Magnetic moments of Bi2CrO5 (Cmc21)

The starting structure is that of Bi2TiO5 (Cmc21), with Ti replaced by Cr.

Method
VASP relaxed the atoms and the lattice in PBE+U, with PBE PAW potentials (O, Cr_pv, Bi), a 520 eV cutoff, Gaussian smearing of 0.05 eV, U = 3.7 eV on Cr d and 4×4×4 k-points along the computed cell's own vectors. r2SCAN was run once at that geometry, with no U, from the same starting spins. Its potential for Cr has the 3p shell in the core. The spins are collinear and spin–orbit coupling is left out, so no moment has an orbital part. An atom's moment is the part within a sphere round it, so the atoms' moments needn't add up to the cell's. In a test, such moments on V to Ni lay typically 0.2 to 0.4 μB from measured ordered moments. In a test, a search of spin orders like the one below ended with antiparallel spins for three in four known antiferromagnets, and with parallel ones for seven in eight ferromagnets.

Computing times, on virtual CPUs of a shared server
Method | k-points | Work | Runs | Total CPU time
PBE+U (VASP) | 4×4×4 | 1 cell of 16 atoms, relaxed | 4 | 44 min
r2SCAN (VASP) | 4×4×4 | 1 cell of 16 atoms, fixed geometry | 1 | 49 min
A total includes any relaxation, mostly from another method's geometry, and further runs for band edges, spin states, other properties or references, whose cells and meshes can differ.

The PBE+U formation energy is against the pure elements, each relaxed by the same method but with no U on Cr. It includes the fitted corrections of Wang et al. (2021) that the Materials Project uses: −0.687 eV for each O and −1.999 eV for each Cr. In a test on known compounds, such values lay typically 0.05 eV per atom from measured enthalpies, and over 0.18 in one case of ten. It doesn't show whether the crystal is stable against other compounds.

Results
Net spin moment of the 16-atom cell: PBE+U gives 4.00 μB, r2SCAN gives 3.99 μB
Formation energy: PBE+U gives −1.790 eV/atom
Volume: PBE+U gives 15.25 Å³ per atom

In PBE+U the state given has parallel spins, and a gap at the computed k-points. Its spins started with sizes of 4 μB on Cr. The crystal was first relaxed from a start with parallel spins, and one other pattern of signs was then tried at that geometry. The first state is the one given. The other had antiparallel spins that cancel, and lay 41 meV per atom of Cr above it. An order that wasn't tried may lie lower. The relaxation kept the symmetry of the atoms and their starting spins. Any distortions of under 0.02 Å were then averaged out.

Structure
The crystal is orthorhombic (Cmc21). Its 16-atom cell in POSCAR format:
Bi2CrO5
1.0
7.8702 -2.815 0
7.8702 2.815 0
0 0 5.5063
O Cr Bi
10 2 4
Direct
0.4313 0.7588 0.8422
0.7588 0.4313 0.3422
0.7638 0.7389 0.0115
0.7389 0.7638 0.5115
0.2362 0.2611 0.5115
0.2611 0.2362 0.0115
0.2412 0.5687 0.8422
0.5687 0.2412 0.3422
0.9096 0.0904 0.9468
0.0904 0.9096 0.4468
0.1893 0.8107 0.7649
0.8107 0.1893 0.2649
0.8873 0.4504 0.7361
0.4504 0.8873 0.2361
0.5496 0.1127 0.7361
0.1127 0.5496 0.2361

Spin moments in μB, in the same order of atoms:
PBE+U: −0.04 −0.04 0.00 0.00 0.00 0.00 −0.04 −0.04 −0.05 −0.05 2.07 2.07 0.01 0.01 0.01 0.01
r2SCAN: −0.02 −0.02 0.00 0.00 0.00 0.00 −0.02 −0.02 −0.03 −0.03 1.94 1.94 0.02 0.02 0.02 0.02